Monoclinic In4Ga2P3Sb3 from first principles

The starting structure is that of InSb (F-43m), with 1/3 of the In replaced by Ga and 1/2 of the Sb replaced by P in one ordered arrangement.

Method
The geometry is from PBEsol (VASP, 450 eV cutoff) under symmetry constraints. Values from the machine-learned potential MACE-MPA-0+D3(BJ) and LAK (VASP) follow a separate relaxation.

Computing times, on virtual CPUs of a shared server
Method | k-points | One run
PBEsol (VASP) | 6×6×2 | 4 min on 2 CPUs
LAK (VASP) | 6×6×2 | 5.1 min on 16 CPUs
MACE-MPA-0+D3(BJ) | n/a | under 1 s on 1 CPU
One run is the wall time to compute the 12-atom cell from scratch, at fixed geometry with those k-points, plus any analysis of its bands, orbitals and charges, which differs between methods.

The formation energy's elemental references include orthorhombic P.

Structure
data_In4Ga2P3Sb3
_symmetry_space_group_name_H-M 'Cm'
_symmetry_Int_Tables_number 8
_cell_length_a 14.078
_cell_length_b 4.278
_cell_length_c 12.159
_cell_angle_alpha 90
_cell_angle_beta 114.91
_cell_angle_gamma 90
loop_
_atom_site_label
_atom_site_fract_x
_atom_site_fract_y
_atom_site_fract_z
P1 0.8324 0 0.3147
P2 0.8343 0 0.7783
P3 0.1601 0 0.4474
Ga1 0.0024 0 0.4798
Ga2 0.6786 0 0.353
In1 0.9857 0 0.9891
In2 0.3218 0 0.6544
In3 0.3312 0 0.1975
In4 0.6757 0 0.8238
Sb1 0.4998 0 0.6037
Sb2 0.506 0 0.1443
Sb3 0.172 0 0.964

Properties
Band gap (eV): PBEsol gives 0.00, LAK gives 0.14
Formation energy (eV/atom): PBEsol gives −0.124, MACE-MPA-0+D3(BJ) gives −0.126
Volume per atom (Å³): PBEsol gives 27.67, MACE-MPA-0+D3(BJ) gives 27.78, LAK gives 29.54
Bulk modulus (GPa): MACE-MPA-0+D3(BJ) gives 57

It has no band gap in PBEsol.

Stability
At 0 K, MACE-MPA-0+D3(BJ) finds no imaginary vibration in a supercell of 48 atoms.